Relaxed structures: HfFeRhAl

In HfFeRhAl, every Al atom was replaced by In or Tl. Each began in the structure of HfFeRhAl, and the atoms and the lattice relaxed within its symmetry.

HfFeRhAl (F-43m), relaxed in r2SCAN (VASP):
{"group": "F-43m", "cell": {"a": 6.114}, "sites": [["Al", "4b", 0, 0, 0.5], ["Fe", "4c", 0.25, 0.25, 0.25], ["Hf", "4a", 0, 0, 0], ["Rh", "4d", 0.25, 0.25, 0.75]]}

HfFeRhAl (F-43m), relaxed in LDA (Quantum ESPRESSO):
{"group": "F-43m", "cell": {"a": 6.038}, "sites": [["Al", "4b", 0, 0, 0.5], ["Fe", "4c", 0.25, 0.25, 0.25], ["Hf", "4a", 0, 0, 0], ["Rh", "4d", 0.25, 0.25, 0.75]]}

HfFeRhAl (F-43m), relaxed in SCAN (GPAW):
{"group": "F-43m", "cell": {"a": 6.106}, "sites": [["Al", "4b", 0, 0, 0.5], ["Fe", "4c", 0.25, 0.25, 0.25], ["Hf", "4a", 0, 0, 0], ["Rh", "4d", 0.25, 0.25, 0.75]]}

HfFeRhAl (F-43m), relaxed in r2SCAN-L (VASP):
{"group": "F-43m", "cell": {"a": 6.131}, "sites": [["Al", "4b", 0, 0, 0.5], ["Fe", "4c", 0.25, 0.25, 0.25], ["Hf", "4a", 0, 0, 0], ["Rh", "4d", 0.25, 0.25, 0.75]]}

HfFeRhAl (F-43m), relaxed in AM05 (SIESTA):
{"group": "F-43m", "cell": {"a": 6.094}, "sites": [["Al", "4b", 0, 0, 0.5], ["Fe", "4c", 0.25, 0.25, 0.25], ["Hf", "4a", 0, 0, 0], ["Rh", "4d", 0.25, 0.25, 0.75]]}

HfFeRhIn (F-43m), relaxed in PBEsol (VASP):
{"group": "F-43m", "cell": {"a": 6.272}, "sites": [["Fe", "4c", 0.25, 0.25, 0.25], ["Hf", "4a", 0, 0, 0], ["In", "4b", 0, 0, 0.5], ["Rh", "4d", 0.25, 0.25, 0.75]]}

HfFeRhIn (F-43m), relaxed in LDA (Quantum ESPRESSO):
{"group": "F-43m", "cell": {"a": 6.216}, "sites": [["Fe", "4c", 0.25, 0.25, 0.25], ["Hf", "4a", 0, 0, 0], ["In", "4b", 0, 0, 0.5], ["Rh", "4d", 0.25, 0.25, 0.75]]}

HfFeRhIn (F-43m), relaxed in SCAN (GPAW):
{"group": "F-43m", "cell": {"a": 6.295}, "sites": [["Fe", "4c", 0.25, 0.25, 0.25], ["Hf", "4a", 0, 0, 0], ["In", "4b", 0, 0, 0.5], ["Rh", "4d", 0.25, 0.25, 0.75]]}

HfFeRhIn (F-43m), relaxed in r2SCAN-L (VASP):
{"group": "F-43m", "cell": {"a": 6.339}, "sites": [["Fe", "4c", 0.25, 0.25, 0.25], ["Hf", "4a", 0, 0, 0], ["In", "4b", 0, 0, 0.5], ["Rh", "4d", 0.25, 0.25, 0.75]]}

HfFeRhIn (F-43m), relaxed in AM05 (SIESTA):
{"group": "F-43m", "cell": {"a": 6.289}, "sites": [["Fe", "4c", 0.25, 0.25, 0.25], ["Hf", "4a", 0, 0, 0], ["In", "4b", 0, 0, 0.5], ["Rh", "4d", 0.25, 0.25, 0.75]]}

HfFeRhTl (F-43m), relaxed in PBEsol (VASP):
{"group": "F-43m", "cell": {"a": 6.321}, "sites": [["Fe", "4c", 0.25, 0.25, 0.25], ["Hf", "4a", 0, 0, 0], ["Rh", "4d", 0.25, 0.25, 0.75], ["Tl", "4b", 0, 0, 0.5]]}

HfFeRhTl (F-43m), relaxed in LDA (Quantum ESPRESSO):
{"group": "F-43m", "cell": {"a": 6.269}, "sites": [["Fe", "4c", 0.25, 0.25, 0.25], ["Hf", "4a", 0, 0, 0], ["Rh", "4d", 0.25, 0.25, 0.75], ["Tl", "4b", 0, 0, 0.5]]}

HfFeRhTl (F-43m), relaxed in SCAN (GPAW):
{"group": "F-43m", "cell": {"a": 6.34}, "sites": [["Fe", "4c", 0.25, 0.25, 0.25], ["Hf", "4a", 0, 0, 0], ["Rh", "4d", 0.25, 0.25, 0.75], ["Tl", "4b", 0, 0, 0.5]]}

HfFeRhTl (F-43m), relaxed in r2SCAN-L (VASP):
{"group": "F-43m", "cell": {"a": 6.395}, "sites": [["Fe", "4c", 0.25, 0.25, 0.25], ["Hf", "4a", 0, 0, 0], ["Rh", "4d", 0.25, 0.25, 0.75], ["Tl", "4b", 0, 0, 0.5]]}

HfFeRhTl (F-43m), relaxed in AM05 (SIESTA):
{"group": "F-43m", "cell": {"a": 6.34}, "sites": [["Fe", "4c", 0.25, 0.25, 0.25], ["Hf", "4a", 0, 0, 0], ["Rh", "4d", 0.25, 0.25, 0.75], ["Tl", "4b", 0, 0, 0.5]]}

HfFeRhIn (F-43m), held on the lattice of HfFeRhAl, spin-polarized, relaxed in r2SCAN (VASP):
{"group": "F-43m", "cell": {"a": 6.114}, "sites": [["Fe", "4c", 0.25, 0.25, 0.25], ["Hf", "4a", 0, 0, 0], ["In", "4b", 0, 0, 0.5], ["Rh", "4d", 0.25, 0.25, 0.75]]}

HfFeRhIn (F-43m), held on the lattice of HfFeRhAl, spin-polarized, relaxed in PBEsol (VASP):
{"group": "F-43m", "cell": {"a": 6.085}, "sites": [["Fe", "4c", 0.25, 0.25, 0.25], ["Hf", "4a", 0, 0, 0], ["In", "4b", 0, 0, 0.5], ["Rh", "4d", 0.25, 0.25, 0.75]]}

HfFeRhIn (F-43m), held on the lattice of HfFeRhAl, spin-polarized, relaxed in LDA (Quantum ESPRESSO):
{"group": "F-43m", "cell": {"a": 6.038}, "sites": [["Fe", "4c", 0.25, 0.25, 0.25], ["Hf", "4a", 0, 0, 0], ["In", "4b", 0, 0, 0.5], ["Rh", "4d", 0.25, 0.25, 0.75]]}

HfFeRhIn (F-43m), held on the lattice of HfFeRhAl, spin-polarized, relaxed in SCAN (GPAW):
{"group": "F-43m", "cell": {"a": 6.106}, "sites": [["Fe", "4c", 0.25, 0.25, 0.25], ["Hf", "4a", 0, 0, 0], ["In", "4b", 0, 0, 0.5], ["Rh", "4d", 0.25, 0.25, 0.75]]}

HfFeRhIn (F-43m), held on the lattice of HfFeRhAl, spin-polarized, relaxed in r2SCAN-L (VASP):
{"group": "F-43m", "cell": {"a": 6.131}, "sites": [["Fe", "4c", 0.25, 0.25, 0.25], ["Hf", "4a", 0, 0, 0], ["In", "4b", 0, 0, 0.5], ["Rh", "4d", 0.25, 0.25, 0.75]]}

HfFeRhIn (F-43m), held on the lattice of HfFeRhAl, spin-polarized, relaxed in AM05 (SIESTA):
{"group": "F-43m", "cell": {"a": 6.094}, "sites": [["Fe", "4c", 0.25, 0.25, 0.25], ["Hf", "4a", 0, 0, 0], ["In", "4b", 0, 0, 0.5], ["Rh", "4d", 0.25, 0.25, 0.75]]}
